Crystal record: Ba2Ga2TaNbO10 (P-1)

Ba2Ga2TaNbO10 was modelled from BaGaTaO5 (C2/c) by replacing 50% of the Ta by Nb in an ordered pattern.

The geometry is from r2SCAN (500 eV cutoff) under symmetry constraints. Single-point runs followed with the hybrid HSE06. Values from PBEsol follow a separate relaxation.

Computing times, on virtual CPUs of a shared AMD EPYC server
Method | k-points | One run
r2SCAN | 5×5×4 | 2.3 min on 1 CPU
PBEsol | 5×5×4 | 74 s on 1 CPU
r2SCAN+D3(BJ) | 5×5×4 | 81 s on 1 CPU
HSE06 | 3×3×2 | 67 s on 1 CPU
DD-RSH-CAM | 3×3×2 | 86 s on 1 CPU
One run is the wall time to compute the 16-atom cell from scratch, at fixed geometry with those k-points, plus any analysis of its bands, orbitals and charges, which differs between methods. One run of DD-RSH-CAM leaves out the run for its permittivity.

A static permittivity above about 25 can be sensitive to the pseudopotentials for Ba and Ta. Programs then differ by 10 to 40%, and two that agree can share an error.

data_Ba2Ga2TaNbO10
_symmetry_space_group_name_H-M 'P-1'
_symmetry_Int_Tables_number 2
_cell_length_a 5.831
_cell_length_b 5.936
_cell_length_c 7.54
_cell_angle_alpha 106.5
_cell_angle_beta 101.43
_cell_angle_gamma 106.59
loop_
_atom_site_label
_atom_site_fract_x
_atom_site_fract_y
_atom_site_fract_z
O1 0.9757 0.0849 0.2661
O2 0.2786 0.8776 0.0768
O3 0.0934 0.7058 0.3781
O4 0.3699 0.2135 0.6046
O5 0.2408 0.3497 0.0794
Ga1 0.3056 0.6813 0.2256
Ba1 0.6564 0.3215 0.2817
Nb1 0 0 0.5
Ta1 0 0 0

At 0 K, r2SCAN finds no imaginary vibration at the zone centre, though PBEsol finds almost no stiffness against one strain.

Property | r2SCAN | HSE06 | PBEsol
Band gap (eV) | 3.65 | 4.69 | 3.18
Formation energy (eV/atom) | −2.861 | n/a | −2.682
Volume per atom (Å³) | 14.28 | n/a | 14.34
Mean static permittivity | 31.6 | n/a | 29.2

In r2SCAN the gap is indirect; the valence edge is mainly O p; the conduction edge is mainly Nb d and Ta d. The hybrid DD-RSH-CAM in a DFT program disagrees on the band gap, giving 6.07 eV.